Crystal record: Hf2Zr2Se4Te3S (Cm)

This crystal was modelled from HfZrSe2Te2 (P3m1; itself made from HfSe2 by substitution) by replacing 25% of the Te by S in an ordered pattern.

How was it computed?
r2SCAN+D3(BJ): meta-GGA DFT (VASP), gave the structure
rev-vdW-DF2: plane-wave DFT (Quantum ESPRESSO), relaxed for itself

Computing times, on virtual CPUs of a shared Intel Xeon server
Method | k-points | One run
r2SCAN+D3(BJ) (VASP) | 8×8×8 | not given
r2SCAN+D3(BJ) (GPAW) | 8×8×8 | 82 min on 8 CPUs
rev-vdW-DF2 (Quantum ESPRESSO) | 8×8×8 | not given
MGGAC (VASP) | 8×8×8 | not given
One run is the wall time to compute the 12-atom cell from scratch, at fixed geometry with those k-points, plus any analysis of its bands, orbitals and charges, which differs between methods.

The formation energy's elemental references include the S8 molecule. The density of states is a broadened average over interpolated bands, and can be 20% or more from the value at the Fermi level itself. The k-mesh alone can make changes of about 3% in the density of states, so its trend here is hardly resolved.

What does the calculation predict?
Property | Method and value
Formation energy (eV/atom) | r2SCAN+D3(BJ) gives −1.397
Volume per atom (Å³) | r2SCAN+D3(BJ) gives 27.20, rev-vdW-DF2 gives 26.82
Density of states within 0.4 eV of E_F (states/eV per atom) | r2SCAN+D3(BJ) gives 0.17, rev-vdW-DF2 gives 0.22

It has no band gap in r2SCAN+D3(BJ), and the states at the Fermi level are mainly Zr d and Hf d.

Where are the atoms?
The crystal is monoclinic (Cm). Its primitive cell in extended XYZ format, in Å:
12
Lattice="-3.8235 0 0 0 6.6091 0.0144 1.9118 -3.3324 -12.922" pbc="T T T"
Se 0 4.398 -8.203
Se -1.912 1.065 -8.194
Se -1.912 -1.136 -11.292
Se 0 2.203 -11.231
Zr -1.912 3.277 -6.72
Zr 0 -0.027 -6.68
S 0 4.416 -1.193
Te -1.912 1.119 -1.673
Te -1.912 -1.15 -4.806
Te 0 2.194 -4.825
Hf -1.912 3.239 -12.757
Hf 0 0.035 -12.787